Crystal record: Ga2BiPO8 (Cmmm)

Ga2BiPO8 was built from Ga2BiSbO8 (Cmmm) by replacing Sb by P.

Our DFT code relaxed the cell in r2SCAN, with our DFT code's soft PAW datasets, plane waves to 500 eV, Gaussian smearing of 0.02 eV. That geometry also served for the hybrid HSE06 (VASP). A copy was also relaxed with PBEsol (our DFT code).

Computing times, on virtual CPUs of a shared Intel Xeon server
Method | k-points | One run
r2SCAN (our DFT code) | 6×6×4 | 72 s on 1 CPU
PBEsol (our DFT code) | 6×6×4 | 47 s on 1 CPU
r2SCAN+D4 (our DFT code) | 6×6×4 | 49 s on 1 CPU
revPBE0 (VASP) | 3×3×2 | not given
HSE06 (VASP) | 3×3×2 | not given
One run is the wall time to compute the 12-atom cell from scratch, at fixed geometry with those k-points, plus any analysis of its bands, orbitals and charges, which differs between methods.

Spin-orbit coupling is left out of the properties listed below, though the crystal holds Bi. The formation energy's elemental references include orthorhombic P.

Orthorhombic, Cmmm (No. 65), with a = 6.256 Å, b = 6.427 Å, c = 5.994 Å
O 4g (0.321, 0, 0), 4h (0.280, 0, 1/2), 8n (0, 0.186, 0.292)
Ga 4l (0, 1/2, 0.271)
P 2d (0, 0, 1/2)
Bi 2a (0, 0, 0)

At 0 K, r2SCAN finds no imaginary vibration at the zone centre, though the machine-learned potential SevenNet-0 finds it unstable, with imaginary vibration at the zone centre (down to 191i cm⁻¹).

Property | Method and value
Band gap (eV) | r2SCAN gives 0.18, HSE06 gives 1.28, PBEsol gives 0.00
Formation energy (eV/atom) | r2SCAN gives −1.626, PBEsol gives −1.554
Volume per atom (Å³) | r2SCAN gives 10.04, PBEsol gives 10.12
Bulk modulus (GPa) | PBEsol gives 190
Shear modulus (GPa) | PBEsol gives 97
Debye temperature from elasticity (K) | PBEsol gives 572

The r2SCAN gap is so narrow that the bands may be crossed or inverted. revPBE0 typically makes a semiconductor's gap 0.6 eV too wide. The hybrid revPBE0 in the program VASP disagrees on the band gap, giving 2.02 eV. The machine-learned potential SevenNet-0 disagrees on the bulk modulus, giving 124 GPa.